Monoclinic Mg2Hg2Se2TeS from first principles

This crystal was derived from CdHgSeTe (R3m; itself made from CdTe by substitution) by replacing Cd by Mg, then replacing 50% of the Te by S in an ordered pattern.

We optimised the atoms and lattice with plane-wave PBE in our DFT code, keeping the symmetry. We then ran the hybrid HSE06@PBE (GPAW) on the result. For comparison we relaxed it with the machine-learned potential PET-OMat-S and r2SCAN (our DFT code).

Computing times, on virtual CPUs of a shared Intel Xeon (Granite Rapids) server
Method | k-points | One run
PBE (our DFT code) | 6×4×4 | 2.2 min on 1 CPU
r2SCAN (our DFT code) | 6×4×4 | 4.4 min on 1 CPU
HSE06@PBE (GPAW) | 3×2×2 | not given
PET-OMat-S | n/a | under 1 s on 1 CPU
One run is the wall time to compute the 8-atom cell from scratch, at fixed geometry with those k-points, plus any analysis of its bands, orbitals and charges, which differs between methods.

Spin-orbit coupling is left out of the properties listed below, though the crystal holds Hg and Te.

{"space_group": "Pm (No. 6)", "abc_angstrom": [7.497, 4.384, 7.562], "angles": [90, 109.5, 90], "sites": [["Se", "1a", 0.6128, 0, 0.8724], ["Se", "1b", 0.6089, 0.5, 0.3647], ["Mg", "1b", 0.4869, 0.5, 0.9898], ["Mg", "1a", 0.5318, 0, 0.511], ["S", "1b", 0.131, 0.5, 0.8783], ["Te", "1a", 0.1382, 0, 0.3807], ["Hg", "1a", 0.0006, 0, 0.9888], ["Hg", "1b", 0.9897, 0.5, 0.5143]]}

Property | Method and value
Band gap (eV) | PBE gives 0.07, HSE06@PBE gives 0.76, r2SCAN gives 0.43
Volume per atom (Å³) | PBE gives 29.28, PET-OMat-S gives 29.34, r2SCAN gives 28.46
Bulk modulus (GPa) | PBE gives 42, PET-OMat-S gives 41
Harmonic-mean electron mass (m_e) | r2SCAN gives 0.090
Harmonic-mean hole mass (m_e) | r2SCAN gives 0.20
Shear modulus (GPa) | PBE gives 14, PET-OMat-S gives 14

The PBE gap is so narrow that the bands may be crossed or inverted.

At 0 K, PBE finds no imaginary vibration at the zone centre.